Relaxed structures: In3Ga2P3As2

In In3Ga2P3As2, every In atom was replaced by Al or Sb. Each began in the structure of In3Ga2P3As2, and the atoms and the lattice relaxed within its symmetry.

Al3Ga2P3As2 (R3m), relaxed in PBEsol (VASP):
{"group": "R3m", "cell": {"a": 3.919, "c": 48.036}, "sites": [["Al", "3a", 0, 0, 0.0007], ["Al", "3a", 0, 0, 0.2001], ["Al", "3a", 0, 0, 0.7975], ["As", "3a", 0, 0, 0.2512], ["As", "3a", 0, 0, 0.8487], ["Ga", "3a", 0, 0, 0.3992], ["Ga", "3a", 0, 0, 0.6025], ["P", "3a", 0, 0, 0.05], ["P", "3a", 0, 0, 0.4484], ["P", "3a", 0, 0, 0.6517]]}
